Relaxed structures: ScGaN2

Films of ScGaN2 with (100) faces were cut to different thicknesses. Each has the bulk's composition, and bare surfaces. Indices refer to the conventional cell of the ordered crystal (Pmn21). The in-plane lattice was held at the bulk's, and all atoms relaxed.

The (100) surface of ScGaN2 (Pmn21), 5.0 Å film, relaxed in PBEsol (Quantum ESPRESSO):
12
Lattice="5.9015 0 0 0 5.1249 0 0 0 16.3367" pbc="T T F"
Sc 5.29 2.617 6.435
N 5.31 0.598 6.471
N 3.377 3.2 6.594
Ga 3.617 5.032 6.78
Sc 0.489 0.089 8.168
N 2.505 0.66 8.168
Ga 2.406 2.607 8.168
N 0.463 3.067 8.168
Ga 3.617 5.032 9.557
N 3.377 3.2 9.742
N 5.31 0.598 9.866
Sc 5.29 2.617 9.902

The (100) surface of ScGaN2 (Pmn21), 6.7 Å film, relaxed in PBEsol (Quantum ESPRESSO):
16
Lattice="5.9015 0 0 0 5.1249 0 0 0 18.0051" pbc="T T F"
Sc 5.437 2.614 6.393
N 5.443 0.595 6.467
N 3.557 3.206 6.672
Ga 3.767 5.043 6.895
Ga 2.485 2.587 8.112
N 0.573 3.061 8.122
Sc 0.589 0.076 8.159
N 2.6 0.653 8.179
Sc 5.312 2.638 9.846
N 3.301 3.215 9.826
Ga 3.417 0.025 9.893
N 5.328 0.498 9.883
Ga 2.135 2.48 11.11
N 2.344 0.644 11.333
N 0.458 3.158 11.538
Sc 0.465 0.052 11.612

The (100) surface of ScGaN2 (Pmn21), 8.3 Å film, relaxed in PBEsol (Quantum ESPRESSO):
20
Lattice="5.9015 0 0 0 5.1249 0 0 0 19.6735" pbc="T T F"
N 5.327 0.598 6.424
Sc 5.32 2.618 6.376
N 3.446 3.205 6.686
Ga 3.663 5.04 6.886
Sc 0.51 0.069 8.092
N 0.49 3.062 8.091
N 2.518 0.655 8.209
Ga 2.409 2.599 8.177
Ga 3.405 0.014 9.837
N 5.322 0.488 9.837
Sc 5.302 2.629 9.837
N 3.262 3.201 9.837
N 2.518 0.655 11.464
Ga 2.409 2.599 11.496
Sc 0.51 0.069 11.582
N 0.49 3.062 11.582
Ga 3.663 5.04 12.787
N 3.446 3.205 12.987
N 5.327 0.598 13.25
Sc 5.32 2.618 13.298

The (100) surface of ScGaN2 (Pmn21), 10.0 Å film, relaxed in PBEsol (Quantum ESPRESSO):
24
Lattice="5.9015 0 0 0 5.1249 0 0 0 21.3418" pbc="T T F"
N 5.449 0.601 6.417
Sc 5.449 2.622 6.361
N 3.592 3.208 6.734
Ga 3.794 5.048 6.925
Sc 0.631 0.069 8.084
N 0.621 3.065 8.068
N 2.633 0.654 8.229
Ga 2.524 2.593 8.191
N 5.403 0.486 9.806
Sc 5.38 2.619 9.774
Ga 3.483 0.019 9.899
N 3.352 3.203 9.876
Ga 2.419 2.582 11.443
N 2.55 0.641 11.466
N 0.498 3.048 11.536
Sc 0.522 0.057 11.568
N 3.269 3.217 13.113
Ga 3.377 0.031 13.151
N 5.28 0.503 13.274
Sc 5.27 2.631 13.257
Ga 2.107 2.486 14.417
N 2.31 0.646 14.608
N 0.453 3.164 14.925
Sc 0.453 0.06 14.981
